Relaxed structures: CoGe

In CoGe, every Ge atom was replaced by Al or Si. Each began in the structure of CoGe, and the atoms and the lattice relaxed within its symmetry.

CoGe (P213), relaxed in LDA (SIESTA):
{"group": "P2_13", "cell": {"a": 4.546}, "sites": [["Co", "4a", 0.1116, 0.8884, 0.3884], ["Ge", "4a", 0.0903, 0.4097, 0.5903]]}

CoAl (P213), relaxed in PBEsol (VASP):
{"group": "P2_13", "cell": {"a": 4.545}, "sites": [["Al", "4a", 0.0939, 0.4061, 0.5939], ["Co", "4a", 0.1062, 0.8938, 0.3938]]}

CoSi (P213), held on the lattice of CoGe, relaxed in PBEsol (VASP):
{"group": "P2_13", "cell": {"a": 4.568}, "sites": [["Co", "4a", 0.1125, 0.8875, 0.3875], ["Si", "4a", 0.0907, 0.4093, 0.5907]]}
